Crystal record: CrTiCAs (R3m)

This crystal was modelled from CrTiCN (R3m; itself made from Ti2CN by substitution) by replacing N by As.

Method
We optimised the atoms and lattice with plane-wave PBEsol in VASP, keeping the symmetry. For comparison we relaxed it with the machine-learned potential SevenNet-l3i5.

Computing times, on virtual CPUs of a shared server
Method | k-points | One run
PBEsol (VASP) | 13×8×8 | 83 s on 8 CPUs
r2SCAN (VASP) | 13×8×8 | 3.1 min on 8 CPUs
SevenNet-l3i5 | n/a | under 1 s on 1 CPU
One run is the wall time to compute the 8-atom cell from scratch, at fixed geometry with those k-points, plus any analysis of its bands, orbitals and charges, which differs between methods.

The cell's proportions changed by 25% as it relaxed. The properties listed below are for a state with no moment on Cr. The formation energy's elemental references include diamond-cubic C. The density of states is a broadened average over interpolated bands, and can be 20% or more from the value at the Fermi level itself.

Properties
Property | Method and value
Formation energy (eV/atom) | PBEsol gives −0.505, SevenNet-l3i5 gives −0.607
Volume per atom (Å³) | PBEsol gives 12.03, SevenNet-l3i5 gives 12.24
Bulk modulus (GPa) | SevenNet-l3i5 gives 175
Density of states within 0.4 eV of E_F (states/eV per atom) | PBEsol gives 0.77

It has no band gap in PBEsol, and the states at the Fermi level are mainly Cr d and Ti d.

Stability
At 0 K, SevenNet-l3i5 finds no imaginary vibration in a supercell of 32 atoms.

Structure
The crystal is trigonal (R3m). Its 8-atom cell in fractional coordinates:
a, b, c = 3.038, 6.267, 5.263 Å; α, β, γ = 106.25°, 90°, 90°
C 0 0.0178 0.0059
C 0.5 0.0178 0.5059
As 0.5 0.481 0.9936
As 0 0.481 0.4936
Ti 0.5 0.8292 0.7764
Ti 0 0.8292 0.2764
Cr 0 0.172 0.724
Cr 0.5 0.172 0.224